Relaxed structures: HfTi3Zn8

One point defect at a time was put into HfTi3Zn8: Ti vacancy (next to 3 Hf, 1 Ti and 12 Zn); Zn vacancy (site 3 of 4). The perfect cell has 36 atoms. Its lattice was held, and the atoms relaxed.

HfTi3Zn8 (P3m1), spin-polarized, relaxed in r2SCAN:
{"group": "P3m1", "cell": {"a": 5.061, "c": 8.175}, "sites": [["Hf", "1a", 0, 0, 0.0011], ["Ti", "1a", 0, 0, 0.6294], ["Ti", "1b", "1/3", "2/3", 0.1363], ["Ti", "1b", "1/3", "2/3", 0.5014], ["Zn", "1c", "2/3", "1/3", 0.0666], ["Zn", "1c", "2/3", "1/3", 0.5654], ["Zn", "3d", 0.0094, 0.5047, 0.814], ["Zn", "3d", 0.3243, 0.1622, 0.3184]]}

A neutral Ti vacancy (next to 3 Hf, 1 Ti and 12 Zn) in HfTi3Zn8 (P3m1), 36-atom cell, spin-polarized, relaxed in r2SCAN:
{"group": "P31m", "cell": {"a": 8.766, "c": 8.175}, "sites": [["Hf", "3c", 0, 0.326, 0.0026], ["Ti", "1a", 0, 0, 0.4996], ["Ti", "2b", "1/3", "2/3", 0.1358], ["Ti", "2b", "1/3", "2/3", 0.5041], ["Ti", "3c", 0, 0.3322, 0.6289], ["Zn", "3c", 0, 0.4933, 0.3171], ["Zn", "3c", 0, 0.6624, 0.0668], ["Zn", "3c", 0, 0.6637, 0.5641], ["Zn", "3c", 0, 0.8374, 0.8106], ["Zn", "6d", 0.1639, 0.3342, 0.3187], ["Zn", "6d", 0.1706, 0.6655, 0.8155]]}

A neutral Ti vacancy (next to 3 Hf, 1 Ti and 12 Zn) in HfTi3Zn8 (P3m1), 36-atom cell, spin-polarized, relaxed in PBEsol:
{"group": "P31m", "cell": {"a": 8.721, "c": 8.078}, "sites": [["Hf", "3c", 0, 0.3217, 0.9975], ["Ti", "1a", 0, 0, 0.5067], ["Ti", "2b", "1/3", "2/3", 0.4969], ["Ti", "2b", "1/3", "2/3", 0.8615], ["Ti", "3c", 0, 0.3307, 0.3715], ["Zn", "3c", 0, 0.4926, 0.6827], ["Zn", "3c", 0, 0.6604, 0.9331], ["Zn", "3c", 0, 0.6617, 0.4352], ["Zn", "3c", 0, 0.8376, 0.1923], ["Zn", "6d", 0.1643, 0.3351, 0.6804], ["Zn", "6d", 0.1704, 0.6636, 0.1838]]}

A neutral Zn vacancy (site 3 of 4) in HfTi3Zn8 (P3m1), 36-atom cell, spin-polarized, relaxed in r2SCAN:
35
Lattice="0 0 -8.1747 0 -8.7663 0 -7.5919 4.3832 0" pbc="T T T"
Hf -7.586 4.38 -8.162
Zn -1.291 -6.534 -6.655
Zn -4.968 -4.511 -6.658
Zn -6.374 -2.198 -6.654
Zn -3.757 -2.179 -6.653
Zn -1.283 -2.147 -6.654
Zn -7.583 -0.04 -6.653
Zn -2.579 0.002 -6.655
Zn -6.169 2.175 -6.658
Ti -7.585 4.379 -5.153
Ti -2.504 -4.338 -5.127
Ti -5.087 -0.046 -5.127
Zn -2.581 1.49 -4.662
Zn -5.061 -2.946 -4.632
Zn -7.571 1.472 -4.632
Ti -0.026 -5.855 -4.118
Ti -2.534 -1.433 -4.118
Ti -5.067 2.925 -4.098
Zn -2.537 -5.806 -2.608
Zn -6.366 -3.669 -2.603
Zn -3.755 -3.653 -2.599
Zn -1.296 -3.664 -2.599
Zn -5.066 -1.429 -2.599
Zn -0.006 -1.419 -2.603
Zn -6.306 0.696 -2.599
Zn -3.832 0.717 -2.608
Zn -1.236 0.714 -2.605
Ti -0.018 -5.856 -1.095
Ti -2.53 -1.439 -1.095
Ti -5.071 2.928 -1.143
Zn -5.061 -2.938 -0.536
Zn -7.578 1.469 -0.536
Zn -2.561 1.478 -0.526
Hf -2.518 -4.372 -0.009
Hf -5.065 -0.016 -0.009

A neutral Zn vacancy (site 3 of 4) in HfTi3Zn8 (P3m1), 36-atom cell, spin-polarized, relaxed in PBEsol:
35
Lattice="0 0 -8.0781 0 -8.7208 0 -7.5525 4.3604 0" pbc="T T T"
Hf -7.545 4.356 -8.053
Zn -1.278 -6.502 -6.578
Zn -4.91 -4.512 -6.575
Zn -6.348 -2.188 -6.574
Zn -3.732 -2.164 -6.573
Zn -1.279 -2.13 -6.574
Zn -7.544 -0.046 -6.573
Zn -2.561 -0.003 -6.578
Zn -6.1 2.148 -6.575
Ti -2.479 -4.302 -5.06
Ti -5.066 -0.062 -5.06
Ti -0.001 0 -5.088
Zn -5.038 -2.938 -4.581
Zn -7.527 1.471 -4.581
Zn -2.61 1.507 -4.627
Ti -0.026 -5.826 -4.06
Ti -2.52 -1.425 -4.06
Ti -5.049 2.915 -4.029
Zn -2.523 -5.77 -2.58
Zn -6.343 -3.649 -2.572
Zn -3.733 -3.635 -2.569
Zn -1.291 -3.642 -2.568
Zn -5.043 -1.421 -2.568
Zn -0.011 -1.403 -2.572
Zn -6.271 0.69 -2.569
Zn -3.817 0.709 -2.58
Zn -1.24 0.716 -2.582
Ti -5.049 2.915 -1.161
Ti -0.017 -5.827 -1.099
Ti -2.514 -1.432 -1.099
Zn -5.036 -2.931 -0.528
Zn -7.532 1.466 -0.528
Zn -2.567 1.482 -0.516
Hf -2.496 -4.35 0
Hf -5.033 -0.024 0
